Relaxed structures: BiSbSe3

Films of BiSbSe3 with (100) faces were cut to different thicknesses. Each has the bulk's composition, and bare surfaces. Indices refer to the conventional cell of the ordered crystal (Pnma). The in-plane lattice was held at the bulk's, and all atoms relaxed.

BiSbSe3 (Pnma), relaxed in PBE:
{"group": "Pnma", "cell": {"a": 12.761, "b": 4.099, "c": 11.59}, "sites": [["Bi", "4c", 0.0215, 0.25, 0.3342], ["Sb", "4c", 0.1397, 0.75, 0.0432], ["Se", "4c", 0.0489, 0.25, 0.8672], ["Se", "4c", 0.1274, 0.75, 0.452], ["Se", "4c", 0.2046, 0.25, 0.1909]]}

The (100) surface of BiSbSe3 (Pnma), 11.6 Å film, relaxed in PBE:
20
Lattice="4.0993 0 0 0 11.5885 0 0 0 23.7746" pbc="T T F"
Se 1.025 2.145 5.948
Sb 3.074 0.542 6.896
Se 3.074 5.323 6.891
Se 1.025 9.982 8.042
Bi 1.025 3.979 8.215
Bi 3.074 7.709 8.988
Se 3.074 1.558 9.279
Se 1.025 6.272 10.282
Sb 1.025 11.068 10.419
Se 3.074 9.365 11.297
Se 1.025 3.57 12.478
Sb 3.074 5.274 13.356
Se 3.074 0.477 13.492
Se 1.025 7.353 14.496
Bi 1.025 1.915 14.787
Bi 3.074 9.773 15.559
Se 3.074 4.188 15.732
Sb 1.025 6.336 16.878
Se 1.025 11.117 16.883
Se 3.074 7.939 17.827

The (100) surface of BiSbSe3 (Pnma), 17.4 Å film, relaxed in PBE:
30
Lattice="4.0993 0 0 0 11.5885 0 0 0 29.5673" pbc="T T F"
Se 1.025 2.189 5.602
Se 3.074 5.374 6.545
Sb 3.074 0.587 6.552
Se 1.025 10.03 7.703
Bi 1.025 4.028 7.867
Bi 3.074 7.752 8.649
Se 3.074 1.605 8.934
Se 1.025 6.313 9.939
Sb 1.025 11.122 10.076
Se 3.074 9.416 10.957
Se 1.025 3.586 12.161
Sb 3.074 5.288 13.001
Se 3.074 0.546 13.142
Se 1.025 7.339 14.164
Bi 1.025 1.92 14.483
Bi 3.074 9.669 15.084
Se 3.074 4.249 15.403
Se 1.025 11.043 16.425
Sb 1.025 6.301 16.566
Se 3.074 8.003 17.406
Se 1.025 2.173 18.611
Sb 3.074 0.467 19.491
Se 3.074 5.275 19.628
Se 1.025 9.983 20.633
Bi 1.025 3.836 20.919
Bi 3.074 7.561 21.7
Se 3.074 1.558 21.865
Se 1.025 6.215 23.022
Sb 1.025 11.002 23.015
Se 3.074 9.4 23.965
